Relaxed structures: CdZnS2

In CdZnS2, a fraction x of the Cd atoms was replaced by Mg. Every composition used one cell of 8 atoms with 2 of these sites, and the atoms and the lattice relaxed.

CdZnS2 (I-42d), relaxed in rev-vdW-DF2 (VASP):
{"group": "I-42d", "cell": {"a": 5.676, "c": 11.166}, "sites": [["Cd", "4a", 0, 0, 0], ["S", "8d", 0.22, 0.75, 0.625], ["Zn", "4b", 0, 0, 0.5]]}

CdZnS2 (I-42d), relaxed in r2SCAN+D3(BJ) (our DFT code):
{"group": "I-42d", "cell": {"a": 5.634, "c": 11.051}, "sites": [["Cd", "4a", 0, 0, 0], ["S", "8d", 0.2195, 0.75, 0.625], ["Zn", "4b", 0, 0, 0.5]]}

MgCdZn2S4 (I-4), relaxed in PBEsol (our DFT code):
{"group": "I-4", "cell": {"a": 5.571, "c": 10.976}, "sites": [["Cd", "2a", 0, 0, 0], ["Mg", "2c", 0, 0.5, 0.25], ["S", "8g", 0.2263, 0.7558, 0.6277], ["Zn", "2b", 0, 0, 0.5], ["Zn", "2d", 0, 0.5, 0.75]]}

MgCdZn2S4 (I-4), relaxed in rev-vdW-DF2 (VASP):
{"group": "I-4", "cell": {"a": 5.617, "c": 11.083}, "sites": [["Cd", "2a", 0, 0, 0], ["Mg", "2c", 0, 0.5, 0.25], ["S", "8g", 0.2279, 0.7579, 0.6286], ["Zn", "2b", 0, 0, 0.5], ["Zn", "2d", 0, 0.5, 0.75]]}

MgCdZn2S4 (I-4), relaxed in mBEEF (VASP):
{"group": "I-4", "cell": {"a": 5.624, "c": 11.147}, "sites": [["Cd", "2a", 0, 0, 0], ["Mg", "2c", 0, 0.5, 0.25], ["S", "8g", 0.2296, 0.7583, 0.6287], ["Zn", "2b", 0, 0, 0.5], ["Zn", "2d", 0, 0.5, 0.75]]}

MgCdZn2S4 (I-4), relaxed in r2SCAN+D3(BJ) (our DFT code):
{"group": "I-4", "cell": {"a": 5.576, "c": 10.982}, "sites": [["Cd", "2a", 0, 0, 0], ["Mg", "2c", 0, 0.5, 0.25], ["S", "8g", 0.227, 0.7574, 0.6284], ["Zn", "2b", 0, 0, 0.5], ["Zn", "2d", 0, 0.5, 0.75]]}

MgZnS2 (I-42d), relaxed in r2SCAN+D3(BJ) (our DFT code):
{"group": "I-42d", "cell": {"a": 5.51, "c": 10.95}, "sites": [["Mg", "4a", 0, 0, 0], ["S", "8d", 0.2348, 0.75, 0.625], ["Zn", "4b", 0, 0, 0.5]]}
